Crystal record: TiNbAl4 (P2)

TiNbAl4 was derived from TaWAl4 (P2; itself made from TaSi2 by substitution) by replacing W by Nb, then replacing Ta by Ti.

We optimised the atoms and lattice with plane-wave PBE, keeping the symmetry. For comparison we relaxed it with the machine-learned potential PET-MAD-S 1.6.

Computing times, on virtual CPUs of a shared Intel Xeon (Granite Rapids) server
Method | k-points | One run
PBE | 7×5×4 | 3.7 min on 1 CPU
PET-MAD-S 1.6 | n/a | under 1 s on 1 CPU
One run is the wall time to compute the 18-atom cell from scratch, at fixed geometry with those k-points, plus any analysis of its bands, orbitals and charges, which differs between methods.

A machine-learned potential finds that this structure, once disturbed, distorts and gains at least 83 meV per atom. The density of states is a broadened average over interpolated bands, and can be 20% or more from the value at the Fermi level itself.

The crystal is monoclinic (P2). Its primitive cell in extended XYZ format, in Å:
18
Lattice="5.119 0 0.1192 0 7.1133 0 0.2006 0 8.323" pbc="T T T"
Al 0.09 6.903 2.734
Al 2.61 2.212 5.522
Al 1.146 4.469 3.33
Al 5.229 6.903 5.708
Al 2.71 2.212 2.92
Al 4.173 4.469 5.113
Al 2.708 0.088 7.061
Al 5.1 2.628 1.524
Al 4.122 5.014 7.826
Al 2.611 0.088 1.381
Al 0.22 2.628 6.919
Al 1.198 5.014 0.616
Ti 1.632 4.772 6.118
Ti 3.688 4.772 2.324
Ti 2.559 2.639 0.06
Nb 0.1 2.094 4.162
Nb 2.66 6.811 4.221
Nb 0 0.305 0

Property | Method and value
Formation energy (eV/atom) | PBE gives −0.150, PET-MAD-S 1.6 gives −0.203
Volume per atom (Å³) | PBE gives 16.83, PET-MAD-S 1.6 gives 16.52
Density of states within 0.4 eV of E_F (states/eV per atom) | PBE gives 0.84

It has no band gap in PBE, and the states at the Fermi level are mainly Ti d and Nb d.

At 0 K, PET-MAD-S 1.6 finds it unstable, with imaginary vibration at the zone centre (down to 100i cm⁻¹).